Relaxed structures: TaRu5Al4

In TaRu5Al4, every Ta atom was replaced by Nb or W. Each began in the structure of TaRu5Al4, and the atoms and the lattice relaxed within its symmetry.

NbRu5Al4 (P4/mmm), relaxed in PBEsol (GPAW):
{"group": "P4/mmm", "cell": {"a": 3.036, "c": 14.906}, "sites": [["Al", "2g", 0, 0, 0.2082], ["Al", "2g", 0, 0, 0.4017], ["Nb", "1a", 0, 0, 0], ["Ru", "1d", 0.5, 0.5, 0.5], ["Ru", "2h", 0.5, 0.5, 0.1035], ["Ru", "2h", 0.5, 0.5, 0.3021]]}
